Relaxed structures: Nb3Al

In Nb3Al, one Nb atom in 24 was replaced by Cu or Ru. All runs used one cell of 32 atoms, in which the atoms and the lattice relaxed.

Cu substituting for Nb in Nb3Al (Pm-3n), 1 in 24, relaxed in r2SCAN:
{"group": "I-4m2", "cell": {"a": 10.319, "c": 10.366}, "sites": [["Al", "8i", 0, 0.2465, 0.1275], ["Al", "8i", 0, 0.2517, 0.6228], ["Cu", "2a", 0, 0, 0], ["Nb", "2b", 0, 0, 0.5], ["Nb", "2c", 0, 0.5, 0.25], ["Nb", "2d", 0, 0.5, 0.75], ["Nb", "4e", 0, 0, 0.2566], ["Nb", "4f", 0, 0.5, 0.0092], ["Nb", "16j", 0.121, 0.2516, 0.8736], ["Nb", "16j", 0.1287, 0.249, 0.3742]]}

Cu substituting for Nb in Nb3Al (Pm-3n), 1 in 24, relaxed in PBEsol:
{"group": "I-4m2", "cell": {"a": 10.241, "c": 10.29}, "sites": [["Al", "8i", 0, 0.247, 0.1268], ["Al", "8i", 0, 0.2512, 0.6233], ["Cu", "2a", 0, 0, 0], ["Nb", "2b", 0, 0, 0.5], ["Nb", "2c", 0, 0.5, 0.25], ["Nb", "2d", 0, 0.5, 0.75], ["Nb", "4e", 0, 0, 0.2554], ["Nb", "4f", 0, 0.5, 0.0073], ["Nb", "16j", 0.1217, 0.2514, 0.8738], ["Nb", "16j", 0.1274, 0.2491, 0.374]]}

Cu substituting for Nb in Nb3Al (Pm-3n), 1 in 24, relaxed in r2SCAN+SOC:
{"group": "I-4m2", "cell": {"a": 10.318, "c": 10.369}, "sites": [["Al", "8i", 0, 0.2464, 0.1276], ["Al", "8i", 0, 0.2517, 0.6228], ["Cu", "2a", 0, 0, 0], ["Nb", "2b", 0, 0, 0.5], ["Nb", "2c", 0, 0.5, 0.25], ["Nb", "2d", 0, 0.5, 0.75], ["Nb", "4e", 0, 0, 0.2566], ["Nb", "4f", 0, 0.5, 0.0094], ["Nb", "16j", 0.1209, 0.2517, 0.8735], ["Nb", "16j", 0.1287, 0.2491, 0.3742]]}

Ru substituting for Nb in Nb3Al (Pm-3n), 1 in 24, relaxed in r2SCAN:
{"group": "I-4m2", "cell": {"a": 10.306, "c": 10.365}, "sites": [["Al", "8i", 0, 0.246, 0.1248], ["Al", "8i", 0, 0.2496, 0.6247], ["Nb", "2b", 0, 0, 0.5], ["Nb", "2c", 0, 0.5, 0.25], ["Nb", "2d", 0, 0.5, 0.75], ["Nb", "4e", 0, 0, 0.2457], ["Nb", "4f", 0, 0.5, 0.0056], ["Nb", "16j", 0.1225, 0.2506, 0.8764], ["Nb", "16j", 0.1259, 0.2481, 0.3733], ["Ru", "2a", 0, 0, 0]]}

Ru substituting for Nb in Nb3Al (Pm-3n), 1 in 24, relaxed in PBEsol:
{"group": "I-4m2", "cell": {"a": 10.236, "c": 10.276}, "sites": [["Al", "8i", 0, 0.2464, 0.1244], ["Al", "8i", 0, 0.2493, 0.6251], ["Nb", "2b", 0, 0, 0.5], ["Nb", "2c", 0, 0.5, 0.25], ["Nb", "2d", 0, 0.5, 0.75], ["Nb", "4e", 0, 0, 0.2461], ["Nb", "4f", 0, 0.5, 0.0032], ["Nb", "16j", 0.1234, 0.2502, 0.8763], ["Nb", "16j", 0.1257, 0.2486, 0.3737], ["Ru", "2a", 0, 0, 0]]}

Ru substituting for Nb in Nb3Al (Pm-3n), 1 in 24, relaxed in r2SCAN+SOC:
{"group": "I-4m2", "cell": {"a": 10.305, "c": 10.367}, "sites": [["Al", "8i", 0, 0.2459, 0.1249], ["Al", "8i", 0, 0.2496, 0.6246], ["Nb", "2b", 0, 0, 0.5], ["Nb", "2c", 0, 0.5, 0.25], ["Nb", "2d", 0, 0.5, 0.75], ["Nb", "4e", 0, 0, 0.246], ["Nb", "4f", 0, 0.5, 0.0057], ["Nb", "16j", 0.1223, 0.2505, 0.8764], ["Nb", "16j", 0.126, 0.2482, 0.3734], ["Ru", "2a", 0, 0, 0]]}
